Computed properties of Cs2LiIrCl6 (Fm-3m)

This crystal was modelled from Rb2NaIrCl6 (I4/m) by replacing Na by Li, then replacing Rb by Cs.

Method
PBEsol: plane-wave DFT, gave the structure
HSE06: hybrid DFT, relaxed for itself
PET-MAD-S 1.6: machine-learned potential, relaxed for itself

Computing times, on virtual CPUs of a shared Intel Xeon server
Method | k-points | One run
PBEsol | 5×5×5 | 42 s on 1 CPU
r2SCAN | 5×5×5 | 63 s on 1 CPU
HSE12s | 3×3×3 | 1.9 min on 1 CPU
HSE06 | 3×3×3 | 2.1 min on 1 CPU
PET-MAD-S 1.6 | n/a | under 1 s on 1 CPU
One run is the wall time to compute the 10-atom cell from scratch, at fixed geometry with those k-points, plus any analysis of its bands, orbitals and charges, which differs between methods. Semilocal runs correct the energies, forces and stresses of HSE12s and HSE06 for a coarse k-mesh, and a single run's time leaves them out.

A machine-learned potential finds that this structure, once disturbed, distorts and gains at least 9 meV per atom. Spin-orbit coupling is left out of the properties listed below, though the crystal holds Ir. The HSE06 k-mesh is coarse, which can put its gap about 0.05 eV off.

Properties
Property | Method and value
Band gap (eV) | PBEsol gives 1.33, HSE06 gives 2.99
Formation energy (eV/atom) | PBEsol gives −1.438, HSE06 gives −1.519, PET-MAD-S 1.6 gives −1.660
Volume per atom (Å³) | PBEsol gives 24.86, HSE06 gives 26.36, PET-MAD-S 1.6 gives 25.71
Mean static permittivity | PBEsol gives 25.5
Bulk modulus (GPa) | PBEsol gives 25, HSE06 gives 22, PET-MAD-S 1.6 gives 26

In PBEsol the gap is direct; the valence edge is mainly Ir d and Cl p; the conduction edge is mainly Ir d and Cl p.

Stability
At 0 K, PBEsol finds no imaginary vibration at the zone centre, though the hybrid HSE12s in a DFT program finds it unstable, with imaginary vibration at the zone centre (down to 79i cm⁻¹).

Structure
The crystal is cubic (Fm-3m). Its primitive cell in POSCAR format:
Cs2LiIrCl6
1.0
-3.5287 3.5287 4.9903
3.5287 -3.5287 4.9903
3.5287 3.5287 -4.9903
Li Cl Cs Ir
1 6 2 1
Direct
0 0 0
0.2643 0.2643 0
0.7357 0.7357 0
0.2643 0.2643 0.5286
0.7357 0.7357 0.4714
0.2643 0.7357 0
0.7357 0.2643 0
0.75 0.25 0.5
0.25 0.75 0.5
0.5 0.5 0